Magnetic moments of KAg3Mn4F12 (Amm2)

The starting structure is that of KNa3Mg4F12 (Pm), with Mg replaced by Mn, and Na replaced by Ag.

VASP relaxed the atoms and the lattice in PBE+U, with PBE PAW potentials (F, K_sv, Mn_pv, Ag), a 520 eV cutoff, Gaussian smearing of 0.05 eV, U = 3.9 eV on Mn d and 4×3×4 k-points along the computed cell's own vectors. r2SCAN was run once at that geometry, with no U, from the same starting spins. The spins are collinear and spin–orbit coupling is left out, so no moment has an orbital part. An atom's moment is the part within a sphere round it, so the atoms' moments needn't add up to the cell's. In a test, such moments on V to Ni lay typically 0.2 to 0.4 μB from measured ordered moments. In a test, a search of spin orders like the one below ended with antiparallel spins for three in four known antiferromagnets, and with parallel ones for seven in eight ferromagnets.

Computing times, on virtual CPUs of a shared server
Method | k-points | Work | Runs | Total CPU time
PBE+U (VASP) | 4×3×4 | 1 cell of 20 atoms, relaxed | 15 | 7.8 h
r2SCAN (VASP) | 4×3×4 | 1 cell of 20 atoms, fixed geometry | 1 | 1.7 h
A total includes any relaxation, mostly from another method's geometry, and further runs for band edges, spin states, other properties or references, whose cells and meshes can differ.

The PBE+U formation energy is against the pure elements, each relaxed by the same method but with no U on Mn. It includes the fitted corrections of Wang et al. (2021) that the Materials Project uses: −0.462 eV for each F and −1.668 eV for each Mn. In a test on known compounds, such values lay typically 0.05 eV per atom from measured enthalpies, and over 0.18 in one case of ten. It doesn't show whether the crystal is stable against other compounds.

The crystal is orthorhombic (Amm2). Its 20-atom cell in JSON:
{"lattice_angstrom": [[5.8726, 0.0, 0.0248], [0.0, 8.3761, 0.0], [0.0037, 0.0, 5.8727]], "species": ["F", "F", "F", "F", "F", "F", "F", "F", "F", "F", "F", "F", "K", "Mn", "Mn", "Mn", "Mn", "Ag", "Ag", "Ag"], "fractional": [[0.2017, 0.3084, 0.2017], [0.3052, 0.76, 0.6959], [0.7972, 0.8046, 0.7972], [0.6959, 0.24, 0.3052], [0.7972, 0.1954, 0.7972], [0.6959, 0.76, 0.3052], [0.2017, 0.6916, 0.2017], [0.3052, 0.24, 0.6959], [0.5676, 0.5, 0.9661], [0.9661, 0.5, 0.5676], [0.4265, 0.0, 0.0531], [0.0531, 0.0, 0.4265], [0.4871, 0.5, 0.4871], [0.0007, 0.2465, 0.4991], [0.4991, 0.7535, 0.0007], [0.0007, 0.7535, 0.4991], [0.4991, 0.2465, 0.0007], [0.9852, 0.5, 0.9852], [0.5034, 0.0, 0.5034], [0.0113, 0.0, 0.0113]]}

Spin moments in μB, in the same order of atoms:
PBE+U: 0.00 0.00 0.00 0.00 0.00 0.00 0.00 0.00 0.00 0.00 0.00 0.00 0.00 4.66 4.66 −4.66 −4.66 0.00 0.00 0.00
r2SCAN: 0.00 0.00 0.00 0.00 0.00 0.00 0.00 0.00 0.00 0.00 0.00 0.00 0.00 4.60 4.60 −4.60 −4.60 0.00 0.00 0.00

Property | Method and value
Net spin moment of the 20-atom cell | PBE+U gives 0.00 μB, r2SCAN gives 0.00 μB
Formation energy | PBE+U gives −2.450 eV/atom
Volume | PBE+U gives 14.44 Å³ per atom

In PBE+U the state given has antiparallel spins that cancel, and a gap at the computed k-points. Its spins started with sizes of 5 μB on Mn. The crystal was first relaxed from a start with parallel spins, and two other patterns of signs were then tried at that geometry. The lower lay 17 meV per atom of Mn below the first state, so it was relaxed in its turn and is the one given. The first had parallel spins, with a net moment of 20.00 μB for this cell. An order that wasn't tried may lie lower. The relaxation kept the symmetry of the atoms and their starting spins. Any distortions of under 0.02 Å were then averaged out. The crystal started in the space group Pm and ended in Amm2. That change may belong to this one state at 0 K, and need not be seen in a sample.